Crystal record: MoTaNbC3 (P4mm)

This crystal was built from VTaNbC3 (P4mm; itself made from TaC by substitution) by replacing V by Mo.

Method
The geometry is from r2SCAN (our DFT code, 500 eV cutoff) under symmetry constraints. Values from the hybrid HSE06 (our DFT code) and PBEsol (our DFT code) follow a separate relaxation.

Computing times, on virtual CPUs of a shared AMD EPYC server
Method | k-points | One run
r2SCAN (our DFT code) | 10×10×3 | 71 s on 1 CPU
PBEsol (our DFT code) | 10×10×3 | 28 s on 1 CPU
r2SCAN+rVV10 (VASP) | 10×10×3 | not given
HSE06 (our DFT code) | 10×10×3 | 69 s on 6 CPUs
One run is the wall time to compute the 12-atom cell from scratch, at fixed geometry with those k-points, plus any analysis of its bands, orbitals and charges, which differs between methods.

A machine-learned potential finds that this structure, once disturbed, distorts and gains at least 11 meV per atom. The formation energy's elemental references include diamond-cubic C. HSE06 tends to make a metal's bands too wide and its moments too large, so a GGA is often nearer to measurement. The density of states is a broadened average over interpolated bands, and can be 20% or more from the value at the Fermi level itself.

Properties
Formation energy (eV/atom): r2SCAN gives −0.443, HSE06 gives −0.414, PBEsol gives −0.412
Volume per atom (Å³): r2SCAN gives 10.91, HSE06 gives 10.73, PBEsol gives 10.71
Bulk modulus (GPa): PBEsol gives 340
Density of states within 0.4 eV of E_F (states/eV per atom): r2SCAN gives 0.43, HSE06 gives 0.36, PBEsol gives 0.44
Shear modulus (GPa): PBEsol gives 196
Debye temperature from elasticity (K): PBEsol gives 648

It has no band gap in r2SCAN. It has none in HSE06 either.

Stability
At 0 K, PBEsol finds no imaginary vibration at the zone centre, though the machine-learned potential PET-OMat-S finds it unstable, with imaginary vibration at the zone centre (down to 37i cm⁻¹).

Structure
The crystal is tetragonal (P4mm). Its primitive cell in POSCAR format:
MoTaNbC3
1.0
3.137 0 0
0 3.137 0
0 0 13.3045
C Mo Nb Ta
6 2 2 2
Direct
0 0 0.1651
0.5 0.5 0.3319
0 0 0.501
0.5 0.5 0.6694
0 0 0.8349
0.5 0.5 0.9975
0 0 0.998
0.5 0.5 0.837
0.5 0.5 0.1622
0.5 0.5 0.5008
0 0 0.3329
0 0 0.6693